Relaxed structures: SiC

The crystal structure of SiC was changed from P3m1 to zinc blende, P63mc or wurtzite. The composition was held, and the atoms and the lattice relaxed within each structure's symmetry.

SiC (P3m1), unstable to distortion according to a learned potential, relaxed in rev-vdW-DF2 (VASP):
{"group": "P3m1", "cell": {"a": 2.743, "c": 10.146}, "sites": [["C", "1a", 0, 0, 0.7815], ["C", "1a", 0, 0, 0.9315], ["C", "1b", "1/3", "2/3", 0.7308], ["Si", "1b", "1/3", "2/3", 0.5377], ["Si", "1c", "2/3", "1/3", 0.0169], ["Si", "1c", "2/3", "1/3", 0.2515]]}
